Relaxed structures: CrFe2Al

One point defect at a time was put into CrFe2Al: Al vacancy; Al-on-Cr antisite. The perfect cell has 32 atoms. Its lattice was held, and the atoms relaxed.

CrFe2Al (P4/mmm), spin-polarized, relaxed in r2SCAN:
{"group": "P4/mmm", "cell": {"a": 2.797, "c": 5.694}, "sites": [["Al", "1d", 0.5, 0.5, 0.5], ["Cr", "1c", 0.5, 0.5, 0], ["Fe", "2g", 0, 0, 0.2416]]}

CrFe2Al (P4/mmm), spin-polarized, relaxed in r2SCAN+rVV10:
{"group": "P4/mmm", "cell": {"a": 2.79, "c": 5.68}, "sites": [["Al", "1d", 0.5, 0.5, 0.5], ["Cr", "1c", 0.5, 0.5, 0], ["Fe", "2g", 0, 0, 0.2415]]}

A neutral Al vacancy in CrFe2Al (P4/mmm), 32-atom cell, spin-polarized, relaxed in r2SCAN (doubtful):
{"group": "I4/mmm", "cell": {"a": 7.911, "c": 11.389}, "sites": [["Al", "2b", 0, 0, 0.5], ["Al", "4c", 0, 0.5, 0], ["Al", "8h", 0.2471, 0.2471, 0.5], ["Cr", "4d", 0, 0.5, 0.25], ["Cr", "4e", 0, 0, 0.2502], ["Cr", "8f", 0.25, 0.25, 0.25], ["Fe", "16n", 0, 0.2416, 0.1278], ["Fe", "16n", 0, 0.2484, 0.3678]]}

A neutral Al vacancy in CrFe2Al (P4/mmm), 32-atom cell, spin-polarized, relaxed in PBEsol:
{"group": "I4/mmm", "cell": {"a": 7.816, "c": 11.433}, "sites": [["Al", "2b", 0, 0, 0.5], ["Al", "4c", 0, 0.5, 0], ["Al", "8h", 0.2454, 0.2454, 0], ["Cr", "4d", 0, 0.5, 0.25], ["Cr", "4e", 0, 0, 0.2483], ["Cr", "8f", 0.25, 0.25, 0.25], ["Fe", "16n", 0, 0.2472, 0.1314], ["Fe", "16n", 0, 0.2494, 0.3705]]}

A neutral Al vacancy in CrFe2Al (P4/mmm), 32-atom cell, spin-polarized, relaxed in r2SCAN+rVV10 (doubtful):
{"group": "I4/mmm", "cell": {"a": 7.892, "c": 11.359}, "sites": [["Al", "2b", 0, 0, 0.5], ["Al", "4c", 0, 0.5, 0], ["Al", "8h", 0.247, 0.247, 0.5], ["Cr", "4d", 0, 0.5, 0.25], ["Cr", "4e", 0, 0, 0.25], ["Cr", "8f", 0.25, 0.25, 0.25], ["Fe", "16n", 0, 0.2417, 0.1277], ["Fe", "16n", 0, 0.2485, 0.3677]]}

A neutral Al-on-Cr antisite in CrFe2Al (P4/mmm), 32-atom cell, spin-polarized, relaxed in r2SCAN (doubtful):
{"group": "I4/mmm", "cell": {"a": 7.911, "c": 11.389}, "sites": [["Al", "2a", 0, 0, 0], ["Al", "4d", 0, 0.5, 0.25], ["Al", "4e", 0, 0, 0.2508], ["Al", "8f", 0.25, 0.25, 0.25], ["Cr", "2b", 0, 0, 0.5], ["Cr", "4c", 0, 0.5, 0], ["Cr", "8h", 0.2477, 0.2477, 0], ["Fe", "16n", 0, 0.251, 0.3805], ["Fe", "16n", 0, 0.254, 0.1202]]}

A neutral Al-on-Cr antisite in CrFe2Al (P4/mmm), 32-atom cell, spin-polarized, relaxed in PBEsol:
{"group": "I4/mmm", "cell": {"a": 7.816, "c": 11.433}, "sites": [["Al", "2a", 0, 0, 0], ["Al", "4d", 0, 0.5, 0.25], ["Al", "4e", 0, 0, 0.249], ["Al", "8f", 0.25, 0.25, 0.25], ["Cr", "2b", 0, 0, 0.5], ["Cr", "4c", 0, 0.5, 0], ["Cr", "8h", 0.249, 0.249, 0.5], ["Fe", "16n", 0, 0.2491, 0.3798], ["Fe", "16n", 0, 0.2538, 0.1198]]}

A neutral Al-on-Cr antisite in CrFe2Al (P4/mmm), 32-atom cell, spin-polarized, relaxed in r2SCAN+rVV10 (doubtful):
{"group": "I4/mmm", "cell": {"a": 7.892, "c": 11.359}, "sites": [["Al", "2a", 0, 0, 0], ["Al", "4d", 0, 0.5, 0.25], ["Al", "4e", 0, 0, 0.2507], ["Al", "8f", 0.25, 0.25, 0.25], ["Cr", "2b", 0, 0, 0.5], ["Cr", "4c", 0, 0.5, 0], ["Cr", "8h", 0.2482, 0.2482, 0], ["Fe", "16n", 0, 0.251, 0.3804], ["Fe", "16n", 0, 0.254, 0.1202]]}
